Na2LiCr6O13 (C2/m)

The starting structure is that of Na3Ti6O13 (C2/m), with Ti replaced by Cr, and the Na on one of its sites replaced by Li.

Method
VASP relaxed the atoms and the lattice in PBE+U, with PBE PAW potentials (Li_sv, O, Na_pv, Cr_pv), a 520 eV cutoff, Gaussian smearing of 0.05 eV, U = 3.7 eV on Cr d and 6×6×3 k-points along the computed cell's own vectors. r2SCAN was run once at that geometry, with no U, from the same starting spins. Its potential for Cr has the 3p shell in the core. The spins are collinear and spin–orbit coupling is left out, so no moment has an orbital part. An atom's moment is the part within a sphere round it, so the atoms' moments needn't add up to the cell's. In a test, such moments on V to Ni lay typically 0.2 to 0.4 μB from measured ordered moments. In a test, a search of spin orders like the one below ended with antiparallel spins for three in four known antiferromagnets, and with parallel ones for seven in eight ferromagnets.

Computing times, on virtual CPUs of a shared server
Method | k-points | Work | Runs | Total CPU time
PBE+U (VASP) | 6×6×3 | 1 cell of 22 atoms, relaxed | 9 | 9.4 h
r2SCAN (VASP) | 6×6×3 | 1 cell of 22 atoms, fixed geometry | 1 | 96 min
A total includes any relaxation, mostly from another method's geometry, and further runs for band edges, spin states, other properties or references, whose cells and meshes can differ.

A machine-learned potential finds that the relaxed structure, once disturbed, distorts and gains about 31 meV per atom or more. In a metal, r2SCAN tends to overstate moments. The PBE+U formation energy is against the pure elements, each relaxed by the same method but with no U on Cr. It includes the fitted corrections of Wang et al. (2021) that the Materials Project uses: −0.687 eV for each O and −1.999 eV for each Cr. In a test on known compounds, such values lay typically 0.05 eV per atom from measured enthalpies, and over 0.18 in one case of ten. It doesn't show whether the crystal is stable against other compounds.

Structure
The crystal is monoclinic (C2/m). Its 22-atom cell in POSCAR format:
Na2LiCr6O13
1.0
0 -3.7197 0
-7.3418 1.8599 0.0244
1.7987 0 -9.1718
Li O Na Cr
1 13 2 6
Direct
0.5 0 0.5
0.2491 0.4982 0.2509
0.7509 0.5018 0.7491
0.0727 0.1453 0.2806
0.9273 0.8547 0.7194
0.2923 0.5847 0.5798
0.7077 0.4153 0.4202
0.1105 0.2209 0.5836
0.8895 0.7791 0.4164
0.3445 0.689 0.8925
0.6555 0.311 0.1075
0.1483 0.2966 0.886
0.8517 0.7034 0.114
0 0 0
0.4615 0.923 0.1683
0.5385 0.077 0.8317
0.1249 0.2498 0.0962
0.8751 0.7502 0.9038
0.1705 0.341 0.4233
0.8295 0.659 0.5767
0.2173 0.4347 0.7554
0.7827 0.5653 0.2446

Spin moments in μB, in the same order of atoms:
PBE+U: 0.00 −0.07 −0.07 −0.16 −0.16 −0.07 −0.07 −0.01 −0.01 −0.13 −0.13 −0.17 −0.17 −0.12 0.00 0.00 2.69 2.69 2.17 2.17 2.21 2.21
r2SCAN: 0.00 −0.05 −0.05 −0.13 −0.13 −0.06 −0.06 −0.01 −0.01 −0.09 −0.09 −0.15 −0.15 −0.04 0.00 0.00 2.50 2.50 2.21 2.21 2.16 2.16

Results
Net spin moment of the 22-atom cell: PBE+U gives 13.00 μB, r2SCAN gives 13.00 μB
Formation energy: PBE+U gives −1.976 eV/atom
Volume: PBE+U gives 11.38 Å³ per atom

In PBE+U the state given has parallel spins, and no gap or one of under 0.1 eV. Its spins started with sizes of 4 μB on Cr. The crystal was first relaxed from a start with parallel spins, and two other patterns of signs were then tried at that geometry. The first state is the one given. The nearest other had antiparallel spins that cancel, and lay 46 meV per atom of Cr above it. An order that wasn't tried may lie lower. The relaxation kept the symmetry of the atoms and their starting spins. Any distortions of under 0.02 Å were then averaged out.